Hexagonal Zr4GaPN2 from first principles

The starting structure is a calculated one from the Open Quantum Materials Database.

r2SCAN: meta-GGA DFT (our DFT code), gave the structure
PBEsol: plane-wave DFT (our DFT code), relaxed for itself
PET-OMat-S: machine-learned potential, relaxed for itself

Computing times, on virtual CPUs of a shared AMD EPYC server
Method | k-points | One run
r2SCAN (our DFT code) | 13×13×3 | 73 s on 1 CPU
r2SCAN (VASP) | 13×13×3 | not given
PBEsol (our DFT code) | 13×13×3 | 29 s on 1 CPU
r2SCAN (our DFT code, second run) | 13×13×3 | 39 s on 1 CPU
HSE06 (our DFT code) | 12×12×3 | 50 s on 6 CPUs
PET-OMat-S | n/a | under 1 s on 1 CPU
One run is the wall time to compute the 8-atom cell from scratch, at fixed geometry with those k-points, plus any analysis of its bands, orbitals and charges, which differs between methods.

The formation energy's elemental references include orthorhombic P. The density of states is a broadened average over interpolated bands, and can be 20% or more from the value at the Fermi level itself.

data_Zr4GaPN2
_symmetry_space_group_name_H-M 'P-6m2'
_symmetry_Int_Tables_number 187
_cell_length_a 3.345
_cell_length_b 3.345
_cell_length_c 12.953
_cell_angle_alpha 90
_cell_angle_beta 90
_cell_angle_gamma 120
loop_
_atom_site_label
_atom_site_fract_x
_atom_site_fract_y
_atom_site_fract_z
N1 0.3333 0.6667 0.2632
P1 0 0 0.5
Ga1 0.6667 0.3333 0
Zr1 0.6667 0.3333 0.3622
Zr2 0 0 0.17

Formation energy (eV/atom): r2SCAN gives −1.457, PBEsol gives −1.455, PET-OMat-S gives −1.351
Volume per atom (Å³): r2SCAN gives 15.69, PBEsol gives 15.29, PET-OMat-S gives 15.80
Bulk modulus (GPa): PBEsol gives 170, PET-OMat-S gives 144
Density of states at E_F (states/eV per atom): r2SCAN gives 0.30, PBEsol gives 0.29
Shear modulus (GPa): PBEsol gives 106, PET-OMat-S gives 89
Debye temperature from elasticity (K): PBEsol gives 530, PET-OMat-S gives 487

It has no band gap in r2SCAN, and the states at the Fermi level are mainly Zr d. It has none in HSE06 either.

At 0 K, PBEsol finds no imaginary vibration at the zone centre, though PET-OMat-S finds it unstable, with imaginary vibration in a supercell of 32 atoms (down to 41i cm⁻¹).